Relaxed structures: HfZr3N4

Films of HfZr3N4 with (110) faces were cut to different thicknesses. Each has the bulk's composition, and bare surfaces. Indices refer to the conventional cell of the ordered crystal (P4/mmm). On the cubic axes of the simpler crystal in which Zr and Hf aren't told apart, (110) is of the type {100}. The in-plane lattice was held at the bulk's, and all atoms relaxed.

HfZr3N4 (P4/mmm), relaxed in r2SCAN:
{"group": "P4/mmm", "cell": {"a": 3.234, "c": 9.137}, "sites": [["Hf", "1c", 0.5, 0.5, 0], ["N", "1a", 0, 0, 0], ["N", "1b", 0, 0, 0.5], ["N", "2h", 0.5, 0.5, 0.2464], ["Zr", "1d", 0.5, 0.5, 0.5], ["Zr", "2g", 0, 0, 0.2515]]}

The (110) surface of HfZr3N4 (P4/mmm), 4.5 Å film, relaxed in r2SCAN:
16
Lattice="9.1371 0 0 0 4.573 0 0 0 15.271" pbc="T T F"
N 4.569 2.287 6.322
N 2.21 0 6.471
N 6.927 0 6.471
Hf 0 0 6.561
Zr 4.569 0 6.583
N 0 2.287 6.601
Zr 2.379 2.287 6.561
Zr 6.758 2.287 6.561
N 0 0 8.67
Zr 2.379 0 8.71
Zr 6.758 0 8.71
Hf 0 2.287 8.71
Zr 4.569 2.287 8.688
N 2.21 2.287 8.8
N 6.927 2.287 8.8
N 4.569 0 8.948

The (110) surface of HfZr3N4 (P4/mmm), 4.5 Å film, relaxed in PBEsol:
16
Lattice="9.0732 0 0 0 4.5418 0 0 0 15.271" pbc="T T F"
N 4.537 2.271 6.375
N 2.214 0 6.477
N 6.859 0 6.477
Hf 0 0 6.57
Zr 4.537 0 6.585
N 0 2.271 6.58
Zr 2.338 2.271 6.568
Zr 6.735 2.271 6.568
N 0 0 8.691
Zr 2.338 0 8.703
Zr 6.735 0 8.703
Hf 0 2.271 8.701
Zr 4.537 2.271 8.686
N 2.214 2.271 8.794
N 6.859 2.271 8.794
N 4.537 0 8.896

The (110) surface of HfZr3N4 (P4/mmm), 6.8 Å film, relaxed in r2SCAN:
24
Lattice="9.1371 0 0 0 4.573 0 0 0 17.5419" pbc="T T F"
N 2.247 0 6.383
N 6.89 0 6.383
N 0 2.287 6.449
N 4.569 2.287 6.385
Hf 0 0 6.641
Zr 4.569 0 6.614
Zr 2.292 2.287 6.614
Zr 6.845 2.287 6.614
N 0 0 8.771
Zr 2.288 0 8.771
N 4.569 0 8.771
Zr 6.85 0 8.771
Hf 0 2.287 8.771
N 2.261 2.287 8.771
Zr 4.569 2.287 8.771
N 6.876 2.287 8.771
Hf 0 0 10.901
Zr 4.569 0 10.927
Zr 2.292 2.287 10.928
Zr 6.845 2.287 10.928
N 0 2.287 11.093
N 2.247 0 11.159
N 6.89 0 11.159
N 4.569 2.287 11.157

The (110) surface of HfZr3N4 (P4/mmm), 6.8 Å film, relaxed in PBEsol:
24
Lattice="9.0732 0 0 0 4.5418 0 0 0 17.5419" pbc="T T F"
N 2.237 0 6.403
N 6.836 0 6.403
N 4.537 2.271 6.406
N 0 2.271 6.455
Zr 4.537 0 6.626
Zr 2.273 2.271 6.627
Zr 6.8 2.271 6.627
Hf 0 0 6.651
N 0 0 8.771
Zr 2.275 0 8.771
N 4.537 0 8.771
Zr 6.798 0 8.771
Hf 0 2.271 8.771
N 2.25 2.271 8.771
Zr 4.537 2.271 8.771
N 6.823 2.271 8.771
Hf 0 0 10.891
Zr 4.537 0 10.916
Zr 2.273 2.271 10.915
Zr 6.8 2.271 10.915
N 2.237 0 11.139
N 6.836 0 11.139
N 0 2.271 11.087
N 4.537 2.271 11.136

The (110) surface of HfZr3N4 (P4/mmm), 9.1 Å film, relaxed in r2SCAN:
32
Lattice="9.1371 0 0 0 4.573 0 0 0 19.8129" pbc="T T F"
N 2.237 0 6.425
N 6.9 0 6.425
N 4.569 2.287 6.383
N 0 2.287 6.511
Hf 0 0 6.618
Zr 4.569 0 6.568
Zr 2.312 2.287 6.576
Zr 6.825 2.287 6.576
N 0 0 8.718
N 2.252 2.287 8.728
N 6.885 2.287 8.728
Zr 2.308 0 8.785
N 4.569 0 8.751
Zr 6.829 0 8.785
Hf 0 2.287 8.816
Zr 4.569 2.287 8.76
Hf 0 0 10.997
Zr 2.308 2.287 11.028
Zr 6.829 2.287 11.028
N 2.252 0 11.084
Zr 4.569 0 11.053
N 6.885 0 11.084
N 0 2.287 11.095
N 4.569 2.287 11.062
Zr 2.312 0 13.237
Zr 6.825 0 13.237
Hf 0 2.287 13.195
Zr 4.569 2.287 13.245
N 0 0 13.302
N 4.569 0 13.43
N 2.237 2.287 13.388
N 6.9 2.287 13.388

The (110) surface of HfZr3N4 (P4/mmm), 9.1 Å film, relaxed in PBEsol:
32
Lattice="9.0732 0 0 0 4.5418 0 0 0 19.8129" pbc="T T F"
N 2.233 0 6.446
N 6.841 0 6.446
N 4.537 2.271 6.424
N 0 2.271 6.515
Hf 0 0 6.638
Zr 4.537 0 6.595
Zr 2.286 2.271 6.603
Zr 6.787 2.271 6.603
N 0 0 8.738
N 2.245 2.271 8.744
N 6.828 2.271 8.744
Zr 2.286 0 8.79
N 4.537 0 8.756
Zr 6.787 0 8.79
Hf 0 2.271 8.814
Zr 4.537 2.271 8.775
Hf 0 0 10.999
Zr 4.537 0 11.037
Zr 2.286 2.271 11.022
Zr 6.787 2.271 11.022
N 2.245 0 11.069
N 6.828 0 11.069
N 0 2.271 11.075
N 4.537 2.271 11.057
Zr 2.286 0 13.21
Zr 6.787 0 13.21
Hf 0 2.271 13.175
Zr 4.537 2.271 13.218
N 0 0 13.298
N 4.537 0 13.389
N 2.233 2.271 13.367
N 6.841 2.271 13.367

The (110) surface of HfZr3N4 (P4/mmm), 11.4 Å film, relaxed in r2SCAN:
40
Lattice="9.1371 0 0 0 4.573 0 0 0 22.0838" pbc="T T F"
N 2.226 0 6.396
N 6.911 0 6.396
N 4.569 2.287 6.352
N 0 2.287 6.494
Hf 0 0 6.62
Zr 4.569 0 6.579
Zr 2.315 2.287 6.585
Zr 6.822 2.287 6.585
Zr 4.569 2.287 8.734
N 0 0 8.759
Zr 2.304 0 8.754
N 4.569 0 8.772
Zr 6.833 0 8.754
Hf 0 2.287 8.787
N 2.257 2.287 8.763
N 6.881 2.287 8.763
Hf 0 0 11.042
N 2.253 0 11.042
Zr 4.569 0 11.042
N 6.884 0 11.042
N 0 2.287 11.042
Zr 2.309 2.287 11.042
N 4.569 2.287 11.042
Zr 6.828 2.287 11.042
N 0 0 13.325
Zr 2.304 0 13.33
N 4.569 0 13.312
Zr 6.833 0 13.33
Hf 0 2.287 13.296
N 2.257 2.287 13.321
N 6.881 2.287 13.321
Zr 4.569 2.287 13.35
Hf 0 0 15.463
Zr 4.569 0 15.505
Zr 2.315 2.287 15.499
Zr 6.822 2.287 15.499
N 0 2.287 15.59
N 2.226 0 15.688
N 6.911 0 15.688
N 4.569 2.287 15.732

The (110) surface of HfZr3N4 (P4/mmm), 11.4 Å film, relaxed in PBEsol:
40
Lattice="9.0732 0 0 0 4.5418 0 0 0 22.0838" pbc="T T F"
N 2.228 0 6.431
N 6.845 0 6.431
N 4.537 2.271 6.41
N 0 2.271 6.502
Hf 0 0 6.648
Zr 4.537 0 6.605
Zr 2.283 2.271 6.614
Zr 6.79 2.271 6.614
N 0 0 8.778
Zr 2.283 0 8.776
N 4.537 0 8.774
Zr 6.79 0 8.776
Hf 0 2.271 8.8
N 2.248 2.271 8.775
Zr 4.537 2.271 8.765
N 6.826 2.271 8.775
Hf 0 0 11.042
N 2.245 0 11.042
Zr 4.537 0 11.042
N 6.828 0 11.042
N 0 2.271 11.042
Zr 2.284 2.271 11.042
N 4.537 2.271 11.042
Zr 6.79 2.271 11.042
N 0 0 13.306
Zr 2.283 0 13.307
N 4.537 0 13.31
Zr 6.79 0 13.307
Hf 0 2.271 13.284
N 2.248 2.271 13.309
Zr 4.537 2.271 13.319
N 6.826 2.271 13.309
Hf 0 0 15.436
Zr 4.537 0 15.479
Zr 2.283 2.271 15.469
Zr 6.79 2.271 15.469
N 0 2.271 15.582
N 2.228 0 15.653
N 6.845 0 15.653
N 4.537 2.271 15.674
